Computed properties of MoPd5 (Cmmm)

The starting structure is a calculated one from the Alexandria database (agm002361045).

r2SCAN: meta-GGA DFT (our DFT code), gave the structure
HSE06: hybrid DFT (our DFT code), at the r2SCAN geometry
PBEsol: plane-wave DFT (our DFT code), relaxed for itself
PET-MAD-S 1.6: machine-learned potential, relaxed for itself

Computing times, on virtual CPUs of a shared AMD EPYC server
Method | k-points | One run
r2SCAN (our DFT code) | 10×10×10 | 73 s on 1 CPU
r2SCAN (GPAW) | 10×10×10 | not given
PBEsol (our DFT code) | 10×10×10 | 43 s on 1 CPU
MS-B86bl (VASP) | 10×10×10 | not given
r2SCAN+SOC (our DFT code) | 10×10×10 | 79 s on 4 CPUs
HSE06 (our DFT code) | 10×10×10 | 48 s on 12 CPUs
PET-MAD-S 1.6 | n/a | under 1 s on 1 CPU
One run is the wall time to compute the 6-atom cell from scratch, at fixed geometry with those k-points, plus any analysis of its bands, orbitals and charges, which differs between methods.

HSE06 tends to make a metal's bands too wide and its moments too large, so a GGA is often nearer to measurement. The density of states is a broadened average over interpolated bands, and can be 20% or more from the value at the Fermi level itself.

{"space_group": "Cmmm (No. 65)", "abc_angstrom": [3.922, 11.655, 3.911], "angles": [90, 90, 90], "sites": [["Mo", "2a", 0, 0, 0], ["Pd", "2c", 0, 0.5, 0.5], ["Pd", "4i", 0, 0.3406, 0], ["Pd", "4j", 0, 0.1629, 0.5]]}

Property | r2SCAN | HSE06 | PBEsol | PET-MAD-S 1.6
Formation energy (eV/atom) | −0.063 | n/a | −0.095 | −0.079
Volume per atom (Å³) | 14.90 | n/a | 14.57 | 14.94
Bulk modulus (GPa) | n/a | n/a | 221 | 175
Density of states at E_F (states/eV per atom) | 0.79 | 0.55 | 0.88 | n/a
Shear modulus (GPa) | n/a | n/a | 91 | 67
Debye temperature from elasticity (K) | n/a | n/a | 377 | 326
Highest phonon at Γ (cm⁻¹) | n/a | n/a | 225 | 206

It has no band gap in r2SCAN, and the states at the Fermi level are mainly Pd d and Mo d. It has none in HSE06 either.

At 0 K, PBEsol finds no imaginary vibration at the zone centre.